Hf2VC (P63/mmc)

This crystal was built from Ti2VC (P63/mmc; itself made from Ti2AlC by substitution) by replacing Ti by Hf.

How was it computed?
We optimised the atoms and lattice with plane-wave r2SCAN in our DFT code, keeping the symmetry. We then ran PBEsol+SOC (VASP) on the result. For comparison we relaxed it with the hybrid HSE06 (our DFT code) and PBEsol (our DFT code).

Computing times, on virtual CPUs of a shared AMD EPYC server
Method | k-points | One run
r2SCAN (our DFT code) | 14×14×3 | 2 min on 1 CPU
r2SCAN (VASP) | 14×14×3 | not given
PBEsol (our DFT code) | 14×14×3 | 64 s on 1 CPU
PBEsol+SOC (VASP) | 14×14×3 | not given
r2SCAN+D3(BJ) (our DFT code) | 14×14×3 | 66 s on 1 CPU
SCAN+rVV10 (VASP) | 14×14×3 | not given
HSE06 (our DFT code) | 11×11×3 | 46 s on 16 CPUs
PBEsol+DMFT (w2dynamics) | 14×14×4 | not given
One run is the wall time to compute the 8-atom cell from scratch, at fixed geometry with those k-points, plus any analysis of its bands, orbitals and charges, which differs between methods. DMFT's k-points and times are for primitive cells, which can have fewer atoms, and one run covers its bands and all the iterations of its loop.

r2SCAN tends to overstate a metal's moments. The formation energy's elemental references include diamond-cubic C. HSE06 tends to make a metal's bands too wide and its moments too large, so a GGA is often nearer to measurement. The density of states is a broadened average over interpolated bands, and can be 20% or more from the value at the Fermi level itself. Bulk Hf2VC was computed with parallel spins. At its relaxed geometry under PBEsol, the lower of two antiparallel starts ends within 15 meV per magnetic atom, so the true order is left open. That test may not hold for r2SCAN, which finds much larger moments.

Where are the atoms?
Hexagonal, P63/mmc (No. 194), with a = 3.215 Å, c = 14.364 Å
C 2a (0, 0, 0)
Hf 4f (1/3, 2/3, 0.0919)
V 2d (2/3, 1/3, 1/4)

What does the calculation predict?
Formation energy (eV/atom): r2SCAN gives −0.349, HSE06 gives −0.394, PBEsol gives −0.248
Spin moment per atom (μB): r2SCAN gives 0.40, HSE06 gives 0.46, PBEsol gives 0.25, PBEsol+SOC gives 0.29
Volume per atom (Å³): r2SCAN gives 16.07, HSE06 gives 16.35, PBEsol gives 15.47
Bulk modulus (GPa): PBEsol gives 145
Density of states at E_F (states/eV per atom): r2SCAN gives 0.79, HSE06 gives 0.57, PBEsol gives 1.00, PBEsol+SOC gives 0.98
Shear modulus (GPa): PBEsol gives 52
Debye temperature from elasticity (K): PBEsol gives 289

It has no band gap in r2SCAN, and the states at the Fermi level are mainly V d and Hf d. It has none in HSE06 either. Dynamical mean-field theory (PBEsol+DMFT in w2dynamics; U = 4.9 eV and J = 0.64 eV on V d) describes the paramagnet at 600 K. Such results depend on U and J. The paramagnet is a metal whose quasiparticles are damped, so its mass enhancement is rough. It has a mass enhancement of 2.4 and unscreened d moments of up to 1.7 μB.

What is known of its stability?
At 0 K, PBEsol finds no imaginary vibration at the zone centre.